Monoclinic HgCd5Se5Te from first principles

This crystal was built from MgCd5Se5Te (Cm; itself made from CdSe by substitution) by replacing Mg by Hg.

Method
PBEsol: plane-wave DFT (VASP), gave the structure
HSE06@PBE: hybrid DFT (GPAW), at the PBEsol geometry
PET-MAD-S 1.6: machine-learned potential, relaxed for itself
GLLB-SC: DFT with a model potential (GPAW), at the PBEsol geometry

Computing times, on virtual CPUs of a shared server
Method | k-points | One run
PBEsol (VASP) | 6×6×2 | not given
GLLB-SC (GPAW) | 6×6×2 | 4.5 min on 2 CPUs
HSE06@PBE (GPAW) | 3×3×1 | 2.2 min on 4 CPUs
PET-MAD-S 1.6 | n/a | under 1 s on 1 CPU
One run is the wall time to compute the 12-atom cell from scratch, at fixed geometry with those k-points, plus any analysis of its bands, orbitals and charges, which differs between methods.

Spin-orbit coupling is left out of the properties listed below, though the crystal holds Hg and Te.

Structure
data_HgCd5Se5Te
_symmetry_space_group_name_H-M 'Cm'
_symmetry_Int_Tables_number 8
_cell_length_a 14.46
_cell_length_b 4.368
_cell_length_c 12.303
_cell_angle_alpha 90
_cell_angle_beta 115.18
_cell_angle_gamma 90
loop_
_atom_site_label
_atom_site_fract_x
_atom_site_fract_y
_atom_site_fract_z
Hg1 0.6695 0 0.3324
Se1 0.5002 0 0.1286
Se2 0.1652 0 0.4535
Se3 0.5007 0 0.6205
Se4 0.166 0 0.9628
Se5 0.836 0 0.2914
Cd1 0.0051 0 0.0108
Cd2 0.0019 0 0.4987
Cd3 0.3328 0 0.6545
Cd4 0.6569 0 0.8359
Cd5 0.3339 0 0.1679
Te1 0.8317 0 0.7927

Hg has 4 Se at 2.66 Å.

Properties
Property | Method and value
Band gap (eV) | PBEsol gives 0.09, HSE06@PBE gives 0.94, GLLB-SC gives 0.79
Formation energy (eV/atom) | PBEsol gives −0.461, PET-MAD-S 1.6 gives −0.641
Volume per atom (Å³) | PBEsol gives 29.30, PET-MAD-S 1.6 gives 30.02
Bulk modulus (GPa) | PET-MAD-S 1.6 gives 45

The PBEsol gap is so narrow that the bands may be crossed or inverted.

Stability
At 0 K, PET-MAD-S 1.6 finds no imaginary vibration in a supercell of 48 atoms.